Relaxed structures: Cs2PdF4

In Cs2PdF4, one Cs atom in 8 was replaced by Sr or Ba. All runs used one cell of 28 atoms, in which the atoms and the lattice relaxed.

Cs2PdF4 (P4/mmm), relaxed in r2SCAN (VASP):
{"group": "P4/mmm", "cell": {"a": 6.564, "c": 3.978}, "sites": [["Cs", "2e", 0, 0.5, 0.5], ["F", "4j", 0.2129, 0.2129, 0], ["Pd", "1a", 0, 0, 0]]}

Cs2PdF4 (P4/mmm), relaxed in PBEsol (Quantum ESPRESSO):
{"group": "P4/mmm", "cell": {"a": 6.502, "c": 3.939}, "sites": [["Cs", "2e", 0, 0.5, 0.5], ["F", "4j", 0.2145, 0.2145, 0], ["Pd", "1a", 0, 0, 0]]}

Sr substituting for Cs in Cs2PdF4 (P4/mmm), 1 in 8, spin-polarized, relaxed in r2SCAN (VASP):
{"group": "Fmmm", "cell": {"a": 12.535, "b": 13.324, "c": 15.606}, "sites": [["Cs", "4a", 0, 0, 0], ["Cs", "8e", 0.25, 0.25, 0], ["Cs", "8f", 0.25, 0.25, 0.25], ["Cs", "8i", 0, 0, 0.249], ["F", "32p", 0.1194, 0.1022, 0.3991], ["F", "32p", 0.1492, 0.1066, 0.1283], ["Pd", "16n", 0.2379, 0, 0.3857], ["Sr", "4b", 0, 0, 0.5]]}

Sr substituting for Cs in Cs2PdF4 (P4/mmm), 1 in 8, spin-polarized, relaxed in PBEsol (Quantum ESPRESSO):
{"group": "Fmmm", "cell": {"a": 12.43, "b": 13.176, "c": 15.451}, "sites": [["Cs", "4a", 0, 0, 0], ["Cs", "8e", 0.25, 0.25, 0], ["Cs", "8f", 0.25, 0.25, 0.25], ["Cs", "8i", 0, 0, 0.2488], ["F", "32p", 0.1189, 0.1031, 0.3987], ["F", "32p", 0.1484, 0.1075, 0.1282], ["Pd", "16n", 0.2381, 0, 0.3861], ["Sr", "4b", 0, 0, 0.5]]}

Ba substituting for Cs in Cs2PdF4 (P4/mmm), 1 in 8, spin-polarized, relaxed in r2SCAN (VASP):
{"group": "Fmmm", "cell": {"a": 12.721, "b": 13.259, "c": 15.696}, "sites": [["Ba", "4b", 0, 0, 0.5], ["Cs", "4a", 0, 0, 0], ["Cs", "8e", 0.25, 0.25, 0], ["Cs", "8f", 0.25, 0.25, 0.25], ["Cs", "8i", 0, 0, 0.2467], ["F", "32p", 0.1253, 0.1049, 0.3914], ["F", "32p", 0.1475, 0.1072, 0.1272], ["Pd", "16n", 0.241, 0, 0.3823]]}

Ba substituting for Cs in Cs2PdF4 (P4/mmm), 1 in 8, spin-polarized, relaxed in PBEsol (Quantum ESPRESSO):
{"group": "Fmmm", "cell": {"a": 12.618, "b": 13.124, "c": 15.545}, "sites": [["Ba", "4b", 0, 0, 0.5], ["Cs", "4a", 0, 0, 0], ["Cs", "8e", 0.25, 0.25, 0], ["Cs", "8f", 0.25, 0.25, 0.25], ["Cs", "8i", 0, 0, 0.2463], ["F", "32p", 0.125, 0.1059, 0.3906], ["F", "32p", 0.1467, 0.1081, 0.127], ["Pd", "16n", 0.2412, 0, 0.3824]]}
